Relaxed structures: BiVO4

In BiVO4, every V atom was replaced by Nb or Ta. Each began in the structure of BiVO4, and the atoms and the lattice relaxed within its symmetry.

BiVO4 (C2), relaxed in HSE06 (VASP):
{"group": "C2", "cell": {"a": 7.842, "b": 5.684, "c": 5.313, "beta": 123.93}, "sites": [["Bi", "2a", 0, 0.9939, 0], ["O", "4c", 0.112, 0.2432, 0.8287], ["O", "4c", 0.1918, 0.5792, 0.5511], ["V", "2b", 0, 0.4093, 0.5]]}

BiVO4 (C2), relaxed in PBEsol (VASP):
{"group": "C2", "cell": {"a": 7.603, "b": 5.414, "c": 5.239, "beta": 124.03}, "sites": [["Bi", "2a", 0, 0.9709, 0], ["O", "4c", 0.1311, 0.2407, 0.8409], ["O", "4c", 0.1938, 0.5926, 0.5348], ["V", "2b", 0, 0.4107, 0.5]]}

BiVO4 (C2), relaxed in optB88-vdW (Quantum ESPRESSO):
{"group": "C2", "cell": {"a": 7.781, "b": 5.332, "c": 5.242, "beta": 124.88}, "sites": [["Bi", "2a", 0, 0.961, 0], ["O", "4c", 0.1338, 0.2373, 0.842], ["O", "4c", 0.1879, 0.5991, 0.5256], ["V", "2b", 0, 0.4143, 0.5]]}

BiVO4 (C2), relaxed in r2SCAN+SOC (our DFT code):
{"group": "C2", "cell": {"a": 7.779, "b": 5.519, "c": 5.272, "beta": 123.77}, "sites": [["Bi", "2a", 0, 0.9818, 0], ["O", "4c", 0.118, 0.2405, 0.8339], ["O", "4c", 0.1928, 0.5871, 0.5464], ["V", "2b", 0, 0.411, 0.5]]}

BiNbO4 (C2), unstable to distortion according to a learned potential, relaxed in HSE06 (VASP) (doubtful: two programs disagree under PBEsol):
{"group": "C2", "cell": {"a": 6.034, "b": 5.667, "c": 5.854, "beta": 111.71}, "sites": [["Bi", "2a", 0, 0.9978, 0], ["Nb", "2b", 0, 0.3602, 0.5], ["O", "4c", 0.1358, 0.2806, 0.8465], ["O", "4c", 0.2479, 0.0644, 0.4529]]}

BiNbO4 (C2), unstable to distortion according to a learned potential, relaxed in PBEsol (VASP) (doubtful: two programs disagree under PBEsol):
{"group": "C2", "cell": {"a": 5.981, "b": 5.651, "c": 5.86, "beta": 111.4}, "sites": [["Bi", "2a", 0, 0.9934, 0], ["Nb", "2b", 0, 0.358, 0.5], ["O", "4c", 0.1378, 0.2826, 0.8479], ["O", "4c", 0.2432, 0.0657, 0.4522]]}

BiNbO4 (C2), unstable to distortion according to a learned potential, relaxed in r2SCAN (VASP) (doubtful: two programs disagree under PBEsol):
{"group": "C2", "cell": {"a": 6.072, "b": 5.621, "c": 5.827, "beta": 111.11}, "sites": [["Bi", "2a", 0, 0.9894, 0], ["Nb", "2b", 0, 0.3613, 0.5], ["O", "4c", 0.1345, 0.2802, 0.8483], ["O", "4c", 0.2468, 0.0684, 0.4516]]}

BiNbO4 (C2), unstable to distortion according to a learned potential, relaxed in optB88-vdW (Quantum ESPRESSO):
{"group": "C2", "cell": {"a": 6.056, "b": 5.667, "c": 5.884, "beta": 111.12}, "sites": [["Bi", "2a", 0, 0.9884, 0], ["Nb", "2b", 0, 0.3605, 0.5], ["O", "4c", 0.1362, 0.2823, 0.8479], ["O", "4c", 0.2454, 0.0673, 0.4543]]}

BiNbO4 (C2), unstable to distortion according to a learned potential, relaxed in r2SCAN+SOC (our DFT code):
{"group": "C2", "cell": {"a": 6.061, "b": 5.599, "c": 5.843, "beta": 110.67}, "sites": [["Bi", "2a", 0, 0.9908, 0], ["Nb", "2b", 0, 0.3607, 0.5], ["O", "4c", 0.132, 0.2801, 0.8471], ["O", "4c", 0.2471, 0.0682, 0.4516]]}

BiTaO4 (C2), unstable to distortion according to a learned potential, relaxed in HSE06 (VASP) (doubtful: two programs disagree under PBEsol):
{"group": "C2", "cell": {"a": 5.759, "b": 5.529, "c": 6.141, "beta": 109.55}, "sites": [["Bi", "2a", 0, 0.0045, 0], ["O", "4c", 0.1278, 0.2941, 0.8393], ["O", "4c", 0.2367, 0.0594, 0.4557], ["Ta", "2b", 0, 0.3366, 0.5]]}

BiTaO4 (C2), unstable to distortion according to a learned potential, relaxed in PBEsol (VASP) (doubtful: two programs disagree under PBEsol):
{"group": "C2", "cell": {"a": 5.761, "b": 5.539, "c": 6.123, "beta": 109.76}, "sites": [["Bi", "2a", 0, 0.001, 0], ["O", "4c", 0.1306, 0.2945, 0.8411], ["O", "4c", 0.2346, 0.0608, 0.4537], ["Ta", "2b", 0, 0.3363, 0.5]]}

BiTaO4 (C2), unstable to distortion according to a learned potential, relaxed in r2SCAN (VASP) (doubtful: two programs disagree under PBEsol):
{"group": "C2", "cell": {"a": 5.791, "b": 5.507, "c": 6.121, "beta": 109.02}, "sites": [["Bi", "2a", 0, 0.9977, 0], ["O", "4c", 0.1261, 0.2937, 0.84], ["O", "4c", 0.2366, 0.0623, 0.4547], ["Ta", "2b", 0, 0.3383, 0.5]]}

BiTaO4 (C2), unstable to distortion according to a learned potential, relaxed in optB88-vdW (Quantum ESPRESSO):
{"group": "C2", "cell": {"a": 5.801, "b": 5.54, "c": 6.157, "beta": 109.14}, "sites": [["Bi", "2a", 0, 0.9951, 0], ["O", "4c", 0.1271, 0.2942, 0.8391], ["O", "4c", 0.2371, 0.0623, 0.4568], ["Ta", "2b", 0, 0.34, 0.5]]}

BiTaO4 (C2), unstable to distortion according to a learned potential, relaxed in r2SCAN+SOC (our DFT code):
{"group": "C2", "cell": {"a": 5.747, "b": 5.465, "c": 6.17, "beta": 108.29}, "sites": [["Bi", "2a", 0, 0, 0], ["O", "4c", 0.1217, 0.2954, 0.8373], ["O", "4c", 0.2365, 0.0609, 0.4554], ["Ta", "2b", 0, 0.3355, 0.5]]}

BiNbO4 (C2), held on the lattice of BiVO4, relaxed in HSE06 (VASP):
{"group": "C2", "cell": {"a": 7.842, "b": 5.683, "c": 5.313, "beta": 123.92}, "sites": [["Bi", "2a", 0, 0.9855, 0], ["Nb", "2b", 0, 0.4084, 0.5], ["O", "4c", 0.1313, 0.2351, 0.8572], ["O", "4c", 0.2053, 0.592, 0.5436]]}

BiNbO4 (C2), held on the lattice of BiVO4, relaxed in PBEsol (VASP):
{"group": "C2", "cell": {"a": 7.605, "b": 5.41, "c": 5.24, "beta": 124.05}, "sites": [["Bi", "2a", 0, 0.9609, 0], ["Nb", "2b", 0, 0.4081, 0.5], ["O", "4c", 0.1499, 0.233, 0.8703], ["O", "4c", 0.2066, 0.6065, 0.5277]]}

BiNbO4 (C2), held on the lattice of BiVO4, relaxed in r2SCAN (VASP):
{"group": "C2", "cell": {"a": 7.716, "b": 5.455, "c": 5.259, "beta": 123.85}, "sites": [["Bi", "2a", 0, 0.9662, 0], ["Nb", "2b", 0, 0.4094, 0.5], ["O", "4c", 0.1425, 0.2323, 0.8661], ["O", "4c", 0.2063, 0.604, 0.5335]]}

BiNbO4 (C2), held on the lattice of BiVO4, relaxed in optB88-vdW (Quantum ESPRESSO):
{"group": "C2", "cell": {"a": 7.783, "b": 5.332, "c": 5.241, "beta": 124.89}, "sites": [["Bi", "2a", 0, 0.9502, 0], ["Nb", "2b", 0, 0.4126, 0.5], ["O", "4c", 0.152, 0.228, 0.871], ["O", "4c", 0.1994, 0.6145, 0.5166]]}

BiNbO4 (C2), held on the lattice of BiVO4, relaxed in r2SCAN+SOC (our DFT code):
{"group": "C2", "cell": {"a": 7.776, "b": 5.524, "c": 5.269, "beta": 123.74}, "sites": [["Bi", "2a", 0, 0.9736, 0], ["Nb", "2b", 0, 0.4095, 0.5], ["O", "4c", 0.1374, 0.2325, 0.8634], ["O", "4c", 0.2065, 0.6, 0.5382]]}
